Zr3Cu4Pb2 (P-62m)

This crystal was derived from Zr3Cu4Ge2 (P-62m) by replacing Ge by Pb.

Structure relaxed by PBEsol in the program VASP. Relaxed separately: the machine-learned potential SevenNet-0.

Computing times, on virtual CPUs of a shared server
Method | k-points | One run
PBEsol (VASP) | 6×6×8 | 3 min on 2 CPUs
TPSS (VASP) | 6×6×8 | 7.2 min on 4 CPUs
SevenNet-0 | n/a | under 1 s on 1 CPU
One run is the wall time to compute the 9-atom cell from scratch, at fixed geometry with those k-points, plus any analysis of its bands, orbitals and charges, which differs between methods.

The density of states is a broadened average over interpolated bands, and can be 20% or more from the value at the Fermi level itself.

The crystal is hexagonal (P-62m). Its primitive cell in extended XYZ format, in Å:
9
Lattice="5.7514 3.3206 0 -5.7514 3.3206 0 0 0 4.2119" pbc="T T T"
Cu 0 0 2.106
Cu 1.255 0.725 0
Cu 0 5.192 0
Cu -1.255 0.725 0
Pb 1.917 3.321 0
Pb -1.917 3.321 0
Zr -3.509 2.026 2.106
Zr 0 2.589 2.106
Zr 3.509 2.026 2.106

At 0 K, SevenNet-0 finds it unstable, with imaginary vibration at the zone centre (down to 49i cm⁻¹).

Method | Formation energy (eV/atom) | Volume per atom (Å³) | Bulk modulus (GPa) | Density of states at E_F (states/eV per atom)
PBEsol | −0.125 | 17.88 | n/a | 0.44
SevenNet-0 | −0.055 | 18.53 | 92 | n/a

It has no band gap in PBEsol, and the states at the Fermi level are mainly Zr d and Cu d.